Relaxed structures from a DFT study of SnO2 (P42/mnm) with H on 3.12% of the O sites (1.7×10²¹ cm⁻³); periodic array of neutral dopants, at the undoped r2SCAN lattice

They can include metastable forms, forms that only their symmetry keeps from distorting, and reference structures, such as a clean host or a free molecule. Many lattices were held, and may come from another functional.

A doped cell (Sn16HO31), relaxed in r2SCAN on the undoped crystal's lattice:
{"group": "Fmm2", "cell": {"a": 12.804, "b": 13.461, "c": 13.461}, "sites": [["H", "4a", 0, 0, 0.8486], ["O", "4a", 0, 0, 0.1538], ["O", "4a", 0, 0, 0.3478], ["O", "4a", 0, 0, 0.6554], ["O", "8b", 0.25, 0.25, 0.098], ["O", "8b", 0.25, 0.25, 0.4033], ["O", "8c", 0, 0.2489, 0.4029], ["O", "8c", 0, 0.2496, 0.0978], ["O", "8d", 0.2472, 0, 0.1508], ["O", "8d", 0.2491, 0, 0.8461], ["O", "16e", 0.1235, 0.097, 0.9962], ["O", "16e", 0.1236, 0.1512, 0.7524], ["O", "16e", 0.1252, 0.0968, 0.5012], ["O", "16e", 0.1254, 0.1529, 0.2501], ["Sn", "4a", 0, 0, 0.0036], ["Sn", "4a", 0, 0, 0.4999], ["Sn", "8b", 0.25, 0.25, 0.2509], ["Sn", "8c", 0, 0.249, 0.2503], ["Sn", "8d", 0.1244, 0, 0.2509], ["Sn", "8d", 0.1287, 0, 0.7452], ["Sn", "8d", 0.2495, 0, 0.9983], ["Sn", "16e", 0.1248, 0.2495, 0.5002]]}
